Relaxed structures: LaNiCuGa

In LaNiCuGa, every Ni atom was replaced by Pd, Pt or Au. Each began in the structure of LaNiCuGa, and the atoms and the lattice relaxed within its symmetry.

LaNiCuGa (R3m), relaxed in SG4 (VASP):
{"group": "R3m", "cell": {"a": 4.206, "c": 14.392}, "sites": [["Cu", "3a", 0, 0, 0.802], ["Ga", "3a", 0, 0, 0.5112], ["La", "3a", 0, 0, 0.0005], ["Ni", "3a", 0, 0, 0.193]]}

LaNiCuGa (R3m), relaxed in vdW-DF-cx (VASP):
{"group": "R3m", "cell": {"a": 4.208, "c": 14.415}, "sites": [["Cu", "3a", 0, 0, 0.8004], ["Ga", "3a", 0, 0, 0.5118], ["La", "3a", 0, 0, 0], ["Ni", "3a", 0, 0, 0.1945]]}

LaNiCuGa (R3m), relaxed in HSE12s+SOC (our DFT code):
{"group": "R3m", "cell": {"a": 4.276, "c": 14.52}, "sites": [["Cu", "3a", 0, 0, 0.8018], ["Ga", "3a", 0, 0, 0.5144], ["La", "3a", 0, 0, 0.0005], ["Ni", "3a", 0, 0, 0.19]]}

LaPdCuGa (R3m), relaxed in SG4 (VASP):
{"group": "R3m", "cell": {"a": 4.333, "c": 14.507}, "sites": [["Cu", "3a", 0, 0, 0.8009], ["Ga", "3a", 0, 0, 0.4972], ["La", "3a", 0, 0, 0.0026], ["Pd", "3a", 0, 0, 0.206]]}

LaPdCuGa (R3m), relaxed in vdW-DF-cx (VASP):
{"group": "R3m", "cell": {"a": 4.334, "c": 14.525}, "sites": [["Cu", "3a", 0, 0, 0.7995], ["Ga", "3a", 0, 0, 0.496], ["La", "3a", 0, 0, 0.0029], ["Pd", "3a", 0, 0, 0.2083]]}

LaPdCuGa (R3m), relaxed in r2SCAN+rVV10 (our DFT code):
{"group": "R3m", "cell": {"a": 4.325, "c": 14.784}, "sites": [["Cu", "3a", 0, 0, 0.1975], ["Ga", "3a", 0, 0, 0.5057], ["La", "3a", 0, 0, 0.9966], ["Pd", "3a", 0, 0, 0.7936]]}

LaPdCuGa (R3m), relaxed in HSE06 (our DFT code):
{"group": "R3m", "cell": {"a": 4.41, "c": 14.628}, "sites": [["Cu", "3a", 0, 0, 0.8008], ["Ga", "3a", 0, 0, 0.5015], ["La", "3a", 0, 0, 0.0015], ["Pd", "3a", 0, 0, 0.203]]}

LaPtCuGa (R3m), relaxed in PBEsol (our DFT code):
{"group": "R3m", "cell": {"a": 4.326, "c": 14.694}, "sites": [["Cu", "3a", 0, 0, 0.7995], ["Ga", "3a", 0, 0, 0.5036], ["La", "3a", 0, 0, 0.9999], ["Pt", "3a", 0, 0, 0.2037]]}

LaPtCuGa (R3m), relaxed in SG4 (VASP):
{"group": "R3m", "cell": {"a": 4.334, "c": 14.638}, "sites": [["Cu", "3a", 0, 0, 0.7993], ["Ga", "3a", 0, 0, 0.5046], ["La", "3a", 0, 0, 0.9996], ["Pt", "3a", 0, 0, 0.2032]]}

LaPtCuGa (R3m), relaxed in vdW-DF-cx (VASP):
{"group": "R3m", "cell": {"a": 4.339, "c": 14.645}, "sites": [["Cu", "3a", 0, 0, 0.2021], ["Ga", "3a", 0, 0, 0.4972], ["La", "3a", 0, 0, 0.9998], ["Pt", "3a", 0, 0, 0.7942]]}

LaPtCuGa (R3m), relaxed in r2SCAN+rVV10 (our DFT code):
{"group": "R3m", "cell": {"a": 4.324, "c": 14.932}, "sites": [["Cu", "3a", 0, 0, 0.8005], ["Ga", "3a", 0, 0, 0.5027], ["La", "3a", 0, 0, 0.9997], ["Pt", "3a", 0, 0, 0.2038]]}

LaPtCuGa (R3m), relaxed in HSE06 (our DFT code):
{"group": "R3m", "cell": {"a": 4.405, "c": 14.763}, "sites": [["Cu", "3a", 0, 0, 0.7986], ["Ga", "3a", 0, 0, 0.5113], ["La", "3a", 0, 0, 0.9967], ["Pt", "3a", 0, 0, 0.2001]]}

LaAuCuGa (R3m), relaxed in PBEsol (our DFT code) (doubtful: two programs disagree under PBEsol):
{"group": "R3m", "cell": {"a": 4.37, "c": 14.815}, "sites": [["Au", "3a", 0, 0, 0.7848], ["Cu", "3a", 0, 0, 0.1961], ["Ga", "3a", 0, 0, 0.5186], ["La", "3a", 0, 0, 0.9939]]}

LaAuCuGa (R3m), relaxed in SG4 (VASP):
{"group": "R3m", "cell": {"a": 4.379, "c": 14.727}, "sites": [["Au", "3a", 0, 0, 0.7852], ["Cu", "3a", 0, 0, 0.1966], ["Ga", "3a", 0, 0, 0.5172], ["La", "3a", 0, 0, 0.9943]]}

LaAuCuGa (R3m), relaxed in vdW-DF-cx (VASP):
{"group": "R3m", "cell": {"a": 4.402, "c": 14.654}, "sites": [["Au", "3a", 0, 0, 0.7825], ["Cu", "3a", 0, 0, 0.1984], ["Ga", "3a", 0, 0, 0.5188], ["La", "3a", 0, 0, 0.9936]]}

LaAuCuGa (R3m), relaxed in r2SCAN+rVV10 (our DFT code):
{"group": "R3m", "cell": {"a": 4.37, "c": 15.064}, "sites": [["Au", "3a", 0, 0, 0.2142], ["Cu", "3a", 0, 0, 0.8043], ["Ga", "3a", 0, 0, 0.4823], ["La", "3a", 0, 0, 0.0059]]}

LaAuCuGa (R3m), relaxed in HSE06 (our DFT code):
{"group": "R3m", "cell": {"a": 4.483, "c": 14.653}, "sites": [["Au", "3a", 0, 0, 0.7848], ["Cu", "3a", 0, 0, 0.1967], ["Ga", "3a", 0, 0, 0.5175], ["La", "3a", 0, 0, 0.9942]]}

LaAuCuGa (R3m), relaxed in HSE12s+SOC (our DFT code):
{"group": "R3m", "cell": {"a": 4.459, "c": 14.891}, "sites": [["Au", "3a", 0, 0, 0.2121], ["Cu", "3a", 0, 0, 0.8032], ["Ga", "3a", 0, 0, 0.4873], ["La", "3a", 0, 0, 0.0041]]}

LaAuCuGa (R3m), held on the lattice of LaNiCuGa, relaxed in r2SCAN (our DFT code):
{"group": "R3m", "cell": {"a": 4.22, "c": 14.726}, "sites": [["Au", "3a", 0, 0, 0.2169], ["Cu", "3a", 0, 0, 0.801], ["Ga", "3a", 0, 0, 0.4824], ["La", "3a", 0, 0, 0.0063]]}

LaAuCuGa (R3m), held on the lattice of LaNiCuGa, relaxed in PBEsol (our DFT code):
{"group": "R3m", "cell": {"a": 4.196, "c": 14.438}, "sites": [["Au", "3a", 0, 0, 0.7817], ["Cu", "3a", 0, 0, 0.1999], ["Ga", "3a", 0, 0, 0.5181], ["La", "3a", 0, 0, 0.9935]]}

LaAuCuGa (R3m), held on the lattice of LaNiCuGa, relaxed in SG4 (VASP):
{"group": "R3m", "cell": {"a": 4.206, "c": 14.392}, "sites": [["Au", "3a", 0, 0, 0.218], ["Cu", "3a", 0, 0, 0.7998], ["Ga", "3a", 0, 0, 0.4828], ["La", "3a", 0, 0, 0.0061]]}

LaAuCuGa (R3m), held on the lattice of LaNiCuGa, relaxed in vdW-DF-cx (VASP):
{"group": "R3m", "cell": {"a": 4.208, "c": 14.417}, "sites": [["Au", "3a", 0, 0, 0.2193], ["Cu", "3a", 0, 0, 0.7986], ["Ga", "3a", 0, 0, 0.4822], ["La", "3a", 0, 0, 0.0066]]}

LaAuCuGa (R3m), held on the lattice of LaNiCuGa, relaxed in r2SCAN+rVV10 (our DFT code):
{"group": "R3m", "cell": {"a": 4.204, "c": 14.629}, "sites": [["Au", "3a", 0, 0, 0.7828], ["Cu", "3a", 0, 0, 0.1995], ["Ga", "3a", 0, 0, 0.5173], ["La", "3a", 0, 0, 0.9937]]}

LaAuCuGa (R3m), held on the lattice of LaNiCuGa, relaxed in HSE06 (our DFT code):
{"group": "R3m", "cell": {"a": 4.27, "c": 14.505}, "sites": [["Au", "3a", 0, 0, 0.2171], ["Cu", "3a", 0, 0, 0.8008], ["Ga", "3a", 0, 0, 0.4832], ["La", "3a", 0, 0, 0.0056]]}
